Relaxed structures: SiC

One point defect at a time was put into SiC: C vacancy (site 1 of 2); Si-on-C antisite (site 1 of 2); Si-on-C antisite (site 2 of 2). The perfect cell has 32 atoms. Its lattice was held, and the atoms relaxed.

A neutral Si-on-C antisite (site 2 of 2) in SiC (P63mc), 32-atom cell, relaxed in PBEsol (GPAW):
{"group": "P3m1", "cell": {"a": 6.167, "c": 10.094}, "sites": [["C", "1a", 0, 0, 0.0005], ["C", "1b", "1/3", "2/3", 0.7488], ["C", "1c", "2/3", "1/3", 0.2473], ["C", "3d", 0.0011, 0.5006, 0.0002], ["C", "3d", 0.1693, 0.3385, 0.2435], ["C", "3d", 0.3418, 0.1709, 0.7562], ["C", "3d", 0.501, 0.002, 0.4996], ["Si", "1a", 0, 0, 0.1892], ["Si", "1a", 0, 0, 0.5084], ["Si", "1a", 0, 0, 0.7193], ["Si", "1b", "1/3", "2/3", 0.9369], ["Si", "1c", "2/3", "1/3", 0.4354], ["Si", "3d", 0.0001, 0.5001, 0.1841], ["Si", "3d", 0.1821, 0.3641, 0.4286], ["Si", "3d", 0.3378, 0.1689, 0.9409], ["Si", "3d", 0.5, 0, 0.6876]]}
